Cubic ScZrLi4 from first principles

ScZrLi4 was modelled from ScZrCu4 (F-43m) by replacing Cu by Li.

Our DFT code relaxed the cell in r2SCAN, with our DFT code's soft PAW datasets, plane waves to 500 eV, Gaussian smearing of 0.1 eV. A copy was also relaxed with the hybrid HSE06 (our DFT code).

Computing times, on virtual CPUs of a shared AMD EPYC server
Method | k-points | One run
r2SCAN (our DFT code) | 9×9×9 | 20 s on 1 CPU
OFR2 (VASP) | 9×9×9 | not given
SCAN (VASP) | 9×9×9 | not given
HSE12 (our DFT code) | 7×7×7 | 35 s on 4 CPUs
HSE06 (our DFT code) | 7×7×7 | 27 s on 4 CPUs
One run is the wall time to compute the 6-atom cell from scratch, at fixed geometry with those k-points, plus any analysis of its bands, orbitals and charges, which differs between methods.

The plasma energy is the unscreened one, from the bands' slopes on the Fermi surface, which was sampled on a fine grid of its own, and not on the k-mesh. It is not the plasmon's energy, which is shifted by transitions between bands. Among metals that have been measured, Drude fits to optical data mostly come within 10% of such values for simple and noble metals. They are up to about 40% lower for transition metals and their compounds, and lower still for strongly correlated ones. The product ρλ of resistivity and mean free path follows from the Fermi surface alone, which was sampled on a fine grid of its own, and not on the k-mesh. It assumes one mean free path λ for all electrons, and gives neither ρ nor λ by itself. The smaller it is, the less resistivity a thin film's or wire's surfaces add. As a guide to real films it is rough: among metals that have been measured, fits to resistivity against thickness match it for some, and are larger for most, at times tenfold. HSE06 tends to make a metal's bands too wide and its moments too large, so a GGA is often nearer to measurement.

data_ScZrLi4
_symmetry_space_group_name_H-M 'F-43m'
_symmetry_Int_Tables_number 216
_cell_length_a 7.781
_cell_length_b 7.781
_cell_length_c 7.781
_cell_angle_alpha 90
_cell_angle_beta 90
_cell_angle_gamma 90
loop_
_atom_site_label
_atom_site_fract_x
_atom_site_fract_y
_atom_site_fract_z
Sc1 0 0 0
Li1 0.1245 0.1245 0.6245
Zr1 0.25 0.25 0.25

At 0 K, PBEsol in our DFT code finds an imaginary vibration in a supercell of 48 atoms, which may only come from too few k-points, though the hybrid HSE12 in our DFT code finds no imaginary vibration at the zone centre. In r2SCAN it is unstable against its elements.

Method | Formation energy (eV/atom) | Volume per atom (Å³) | Drude plasma energy (mean over directions), in eV | Resistivity times mean free path, ρλ (mean over directions), in 10⁻¹⁶ Ω m²
r2SCAN | 0.298 | 19.63 | 2.79 | 16.7
HSE06 | 0.309 | 19.49 | n/a | n/a

It has no band gap in r2SCAN, and the states at the Fermi level are mainly Zr d and Sc d. It has none in HSE12 or HSE06 either. LDA in the program GPAW disagrees on the volume per atom, giving 17.98 Å³.